Relaxed structures: NiGeO2

Hydrostatic pressure was applied to NiGeO2. The atoms and the lattice relaxed at each pressure.

NiGeO2 (P1), relaxed in r2SCAN (GPAW):
8
Lattice="4.292 0.2482 -0.0086 1.6423 4.4996 0.1147 0.4422 1.7257 4.983" pbc="T T T"
Ge 4.043 3.164 0.277
O 3.387 1.562 0.919
O 3.129 4.115 1.675
Ni 2.337 1.147 2.344
Ge 2.649 3.207 3.228
O 5.277 3.584 3.946
O 3.038 5.027 3.982
Ni 4.373 2.032 4.64

NiGeO2 (P1), at 2 GPa, relaxed in PBEsol (VASP):
8
Lattice="4.1709 0.402 -0.2651 1.7501 4.5176 0.1973 0.1836 1.9333 4.7528" pbc="T T T"
Ge 4.206 3.192 0.247
O 3.304 1.652 0.806
O 3.086 4.248 1.446
Ni 1.95 1.415 1.977
Ge 2.466 3.407 3.027
O 5.007 3.931 3.586
O 2.814 5.318 3.7
Ni 4.115 2.342 4.31

NiGeO2 (P1), at 2 GPa, relaxed in r2SCAN (GPAW):
8
Lattice="4.2322 0.2986 -0.1307 1.6682 4.498 0.1365 0.3118 1.8027 4.8735" pbc="T T T"
Ge 4.066 3.176 0.225
O 3.361 1.592 0.861
O 3.084 4.157 1.555
Ni 2.18 1.24 2.19
Ge 2.537 3.275 3.111
O 5.132 3.695 3.78
O 2.902 5.119 3.836
Ni 4.231 2.141 4.481

NiGeO2 (P1), at 4 GPa, relaxed in PBEsol (VASP):
8
Lattice="4.1638 0.4263 -0.2936 1.775 4.4882 0.2086 0.1587 1.9454 4.7147" pbc="T T T"
Ge 4.263 3.167 0.276
O 3.295 1.649 0.784
O 3.111 4.232 1.415
Ni 1.92 1.444 1.938
Ge 2.448 3.43 3.004
O 4.979 3.966 3.525
O 2.79 5.315 3.653
Ni 4.089 2.366 4.248

NiGeO2 (P1), at 4 GPa, relaxed in r2SCAN (GPAW):
8
Lattice="4.1707 0.4249 -0.2896 1.7766 4.4831 0.2006 0.1664 1.9305 4.7432" pbc="T T T"
Ge 4.249 3.166 0.267
O 3.301 1.647 0.778
O 3.13 4.213 1.428
Ni 1.932 1.442 1.959
Ge 2.452 3.422 3.009
O 5.006 3.952 3.569
O 2.803 5.288 3.671
Ni 4.092 2.353 4.273

NiGeO2 (P1), at 6 GPa, relaxed in PBEsol (VASP):
8
Lattice="4.1608 0.4395 -0.3061 1.79 4.4623 0.2166 0.1487 1.9488 4.6891" pbc="T T T"
Ge 4.299 3.147 0.299
O 3.295 1.644 0.776
O 3.13 4.215 1.396
Ni 1.913 1.454 1.922
Ge 2.438 3.438 2.988
O 4.964 3.982 3.491
O 2.775 5.302 3.623
Ni 4.077 2.376 4.21
